Relaxed structures: Pd8Al

Films of Pd8Al with (001) faces were cut to different thicknesses. Each has the bulk's composition, and bare surfaces. The in-plane lattice was held at the bulk's, and all atoms relaxed.

The (001) surface of Pd8Al (I4/mmm), 3.9 Å film, relaxed in r2SCAN:
18
Lattice="8.2699 0 0 0 8.2699 0 0 0 14.9258" pbc="T T F"
Pd 1.4 1.4 6.391
Pd 6.87 1.4 6.391
Pd 1.4 6.87 6.391
Pd 6.87 6.87 6.391
Pd 4.135 1.523 6.571
Pd 1.523 4.135 6.571
Pd 6.747 4.135 6.571
Pd 4.135 6.747 6.571
Al 4.135 4.135 6.981
Al 0 0 7.945
Pd 2.612 0 8.355
Pd 5.658 0 8.355
Pd 0 2.612 8.355
Pd 0 5.658 8.355
Pd 2.735 2.735 8.535
Pd 5.535 2.735 8.535
Pd 2.735 5.535 8.535
Pd 5.535 5.535 8.535

The (001) surface of Pd8Al (I4/mmm), 3.9 Å film, relaxed in PBEsol:
18
Lattice="8.2001 0 0 0 8.2001 0 0 0 14.9258" pbc="T T F"
Pd 1.381 1.381 6.453
Pd 6.82 1.381 6.453
Pd 1.381 6.82 6.453
Pd 6.82 6.82 6.453
Pd 4.1 1.453 6.552
Pd 1.453 4.1 6.552
Pd 6.747 4.1 6.552
Pd 4.1 6.747 6.552
Al 4.1 4.1 6.881
Al 0 0 8.045
Pd 2.647 0 8.374
Pd 5.553 0 8.374
Pd 0 2.647 8.374
Pd 0 5.553 8.374
Pd 2.72 2.72 8.473
Pd 5.481 2.72 8.473
Pd 2.72 5.481 8.473
Pd 5.481 5.481 8.473

The (001) surface of Pd8Al (I4/mmm), 5.8 Å film, relaxed in r2SCAN:
27
Lattice="8.2699 0 0 0 8.2699 0 0 0 16.8516" pbc="T T F"
Pd 1.323 1.323 6.545
Pd 6.947 1.323 6.545
Pd 4.135 1.53 6.464
Pd 1.53 4.135 6.464
Pd 6.74 4.135 6.464
Pd 4.135 6.74 6.464
Pd 1.323 6.947 6.545
Pd 6.947 6.947 6.545
Al 4.135 4.135 6.747
Al 0 0 8.426
Pd 2.785 0 8.426
Pd 5.485 0 8.426
Pd 0 2.785 8.426
Pd 2.752 2.752 8.426
Pd 5.518 2.752 8.426
Pd 0 5.485 8.426
Pd 2.752 5.518 8.426
Pd 5.518 5.518 8.426
Al 4.135 4.135 10.105
Pd 1.323 1.323 10.307
Pd 6.947 1.323 10.307
Pd 1.323 6.947 10.307
Pd 6.947 6.947 10.307
Pd 4.135 1.53 10.388
Pd 1.53 4.135 10.388
Pd 6.74 4.135 10.388
Pd 4.135 6.74 10.388

The (001) surface of Pd8Al (I4/mmm), 5.8 Å film, relaxed in PBEsol:
27
Lattice="8.2001 0 0 0 8.2001 0 0 0 16.8516" pbc="T T F"
Pd 1.324 1.324 6.528
Pd 6.876 1.324 6.528
Pd 4.1 1.45 6.518
Pd 1.45 4.1 6.518
Pd 6.751 4.1 6.518
Pd 4.1 6.751 6.518
Pd 1.324 6.876 6.528
Pd 6.876 6.876 6.528
Al 4.1 4.1 6.723
Al 0 0 8.426
Pd 2.719 0 8.426
Pd 5.481 0 8.426
Pd 0 2.719 8.426
Pd 2.727 2.727 8.426
Pd 5.473 2.727 8.426
Pd 0 5.481 8.426
Pd 2.727 5.473 8.426
Pd 5.473 5.473 8.426
Al 4.1 4.1 10.129
Pd 1.324 1.324 10.323
Pd 6.876 1.324 10.323
Pd 4.1 1.45 10.334
Pd 1.45 4.1 10.334
Pd 6.751 4.1 10.334
Pd 4.1 6.751 10.334
Pd 1.324 6.876 10.323
Pd 6.876 6.876 10.323

The (001) surface of Pd8Al (I4/mmm), 7.7 Å film, relaxed in r2SCAN:
36
Lattice="8.2699 0 0 0 8.2699 0 0 0 18.7774" pbc="T T F"
Pd 1.345 1.345 6.52
Pd 6.925 1.345 6.52
Pd 4.135 1.535 6.475
Pd 1.535 4.135 6.475
Pd 6.735 4.135 6.475
Pd 4.135 6.735 6.475
Pd 1.345 6.925 6.52
Pd 6.925 6.925 6.52
Al 4.135 4.135 6.748
Al 0 0 8.353
Pd 2.758 0 8.396
Pd 5.512 0 8.396
Pd 0 2.758 8.396
Pd 0 5.512 8.396
Pd 2.779 2.779 8.468
Pd 5.491 2.779 8.468
Pd 2.779 5.491 8.468
Pd 5.491 5.491 8.468
Pd 1.356 1.356 10.31
Pd 6.914 1.356 10.31
Pd 1.356 6.914 10.31
Pd 6.914 6.914 10.31
Pd 4.135 1.377 10.381
Pd 1.377 4.135 10.381
Al 4.135 4.135 10.424
Pd 6.893 4.135 10.381
Pd 4.135 6.893 10.381
Al 0 0 12.03
Pd 2.6 0 12.302
Pd 5.67 0 12.302
Pd 0 2.6 12.302
Pd 2.79 2.79 12.258
Pd 5.48 2.79 12.258
Pd 2.79 5.48 12.258
Pd 5.48 5.48 12.258
Pd 0 5.67 12.302

The (001) surface of Pd8Al (I4/mmm), 7.7 Å film, relaxed in PBEsol:
36
Lattice="8.2001 0 0 0 8.2001 0 0 0 18.7774" pbc="T T F"
Pd 1.337 1.337 6.533
Pd 6.863 1.337 6.533
Pd 4.1 1.46 6.511
Pd 1.46 4.1 6.511
Pd 6.74 4.1 6.511
Pd 4.1 6.74 6.511
Pd 1.337 6.863 6.533
Pd 6.863 6.863 6.533
Al 4.1 4.1 6.728
Al 0 0 8.367
Pd 2.724 0 8.415
Pd 5.476 0 8.415
Pd 0 2.724 8.415
Pd 0 5.476 8.415
Pd 2.75 2.75 8.452
Pd 5.45 2.75 8.452
Pd 2.75 5.45 8.452
Pd 5.45 5.45 8.452
Pd 1.35 1.35 10.326
Pd 6.85 1.35 10.326
Pd 1.35 6.85 10.326
Pd 6.85 6.85 10.326
Pd 4.1 1.376 10.363
Pd 1.376 4.1 10.363
Al 4.1 4.1 10.411
Pd 6.824 4.1 10.363
Pd 4.1 6.824 10.363
Al 0 0 12.049
Pd 2.763 2.763 12.245
Pd 5.437 2.763 12.245
Pd 2.763 5.437 12.245
Pd 5.437 5.437 12.245
Pd 2.64 0 12.266
Pd 5.56 0 12.266
Pd 0 2.64 12.266
Pd 0 5.56 12.266
